Cu3AgSb4S8 (Pm)

This crystal was modelled from CuSbS2 (Pnma) by replacing 25% of the Cu by Ag in an ordered pattern.

VASP relaxed the cell in HSE06, with PBE PAW potentials (S, Cu, Ag, Sb_GW), a 500 eV cutoff, Gaussian smearing of 0.02 eV, 25% exact exchange screened at 0.2 1/Å, and energies, forces and stresses corrected to twice the k-points along each axis by r2SCAN's change. A copy was also relaxed with r2SCAN (VASP).

Computing times, on virtual CPUs of a shared Intel Xeon server
Method | k-points | One run
HSE06 (VASP) | 3×4×1 | 6.8 min on 16 CPUs
r2SCAN (VASP) | 4×7×2 | 3.9 min on 12 CPUs
r2SCANh (VASP) | 2×4×1 | 2.9 min on 12 CPUs
One run is the wall time to compute the 16-atom cell from scratch, at fixed geometry with those k-points, plus any analysis of its bands, orbitals and charges, which differs between methods. Semilocal runs correct the energies, forces and stresses of HSE06 (VASP) for a coarse k-mesh, and a single run's time leaves them out.

Spin-orbit coupling is left out of the properties listed below, though the crystal holds Sb. The formation energy's elemental references include the S8 molecule. The HSE06 k-mesh is coarse, which can put its gap about 0.05 eV off.

The crystal is monoclinic, Pm (No. 6), with a = 6.109 Å, b = 3.820 Å, c = 14.854 Å, β = 90.4°. Its sites are S 1b (0.623, 1/2, 0.1624), 1a (0.361, 0, 0.8245), 1a (0.861, 0, 0.6805), 1b (0.182, 1/2, 0.3254), 1b (0.871, 1/2, 0.9032), 1a (0.115, 0, 0.0935), 1a (0.633, 0, 0.4254), 1b (0.369, 1/2, 0.5995); Ag 1b (0.767, 1/2, 0.3207); Cu 1a (0.241, 0, 0.6730), 1a (0.740, 0, 0.8277), 1b (0.242, 1/2, 0.1656); Sb 1b (0.763, 1/2, 0.5714), 1a (0.240, 0, 0.4390), 1a (0.728, 0, 0.0558), 1b (0.263, 1/2, 0.9326).

At 0 K, the machine-learned potential PET-MAD-S 1.6 finds no imaginary vibration in a supercell of 64 atoms. Its HSE06 energy of mixing from CuSbS2 and AgSbS2 in the Pnma structure is +4 meV/atom.

Band gap (eV): HSE06 gives 1.62, r2SCAN gives 0.92
Formation energy (eV/atom): HSE06 gives −0.278, r2SCAN gives −0.306
Volume per atom (Å³): HSE06 gives 21.66, r2SCAN gives 21.61

In HSE06 the gap is indirect.